Relaxed structures: ZnTiO3

In ZnTiO3, every Ti atom was replaced by Zr or Hf. Each began in the structure of ZnTiO3, and the atoms and the lattice relaxed within its symmetry.

ZnZrO3 (R-3), relaxed in r2SCAN+rVV10 (our DFT code):
{"group": "R-3", "cell": {"a": 5.354, "c": 13.959}, "sites": [["O", "18f", 0.0027, 0.6996, 0.2515], ["Zn", "6c", 0, 0, 0.1386], ["Zr", "6c", 0, 0, 0.3572]]}

ZnZrO3 (R-3), relaxed in LDA+U (SIESTA):
{"group": "R-3", "cell": {"a": 5.317, "c": 13.735}, "sites": [["O", "18f", 0.0013, 0.7008, 0.2513], ["Zn", "6c", 0, 0, 0.1383], ["Zr", "6c", 0, 0, 0.3581]]}

ZnHfO3 (R-3), relaxed in r2SCAN+rVV10 (our DFT code):
{"group": "R-3", "cell": {"a": 5.323, "c": 13.963}, "sites": [["Hf", "6c", 0, 0, 0.3546], ["O", "18f", 0.0053, 0.7004, 0.2519], ["Zn", "6c", 0, 0, 0.1378]]}

ZnHfO3 (R-3), relaxed in LDA+U (SIESTA):
{"group": "R-3", "cell": {"a": 5.274, "c": 13.737}, "sites": [["Hf", "6c", 0, 0, 0.3555], ["O", "18f", 0.005, 0.3031, 0.2517], ["Zn", "6c", 0, 0, 0.1376]]}

ZnZrO3 (R-3), held on the lattice of ZnTiO3, relaxed in r2SCAN (our DFT code):
{"group": "R-3", "cell": {"a": 5.071, "c": 13.874}, "sites": [["O", "18f", 0.0077, 0.3033, 0.7493], ["Zn", "6c", 0, 0, 0.1445], ["Zr", "6c", 0, 0, 0.3609]]}

ZnZrO3 (R-3), held on the lattice of ZnTiO3, relaxed in PBEsol (our DFT code):
{"group": "R-3", "cell": {"a": 5.061, "c": 13.822}, "sites": [["O", "18f", 0.008, 0.3028, 0.7492], ["Zn", "6c", 0, 0, 0.1441], ["Zr", "6c", 0, 0, 0.3609]]}

ZnZrO3 (R-3), held on the lattice of ZnTiO3, relaxed in r2SCAN+rVV10 (our DFT code):
{"group": "R-3", "cell": {"a": 5.061, "c": 13.813}, "sites": [["O", "18f", 0.0085, 0.7052, 0.7494], ["Zn", "6c", 0, 0, 0.1444], ["Zr", "6c", 0, 0, 0.3613]]}

ZnZrO3 (R-3), held on the lattice of ZnTiO3, relaxed in LDA+U (SIESTA):
{"group": "R-3", "cell": {"a": 5.058, "c": 13.633}, "sites": [["O", "18f", 0.0085, 0.7074, 0.7493], ["Zn", "6c", 0, 0, 0.1428], ["Zr", "6c", 0, 0, 0.3619]]}
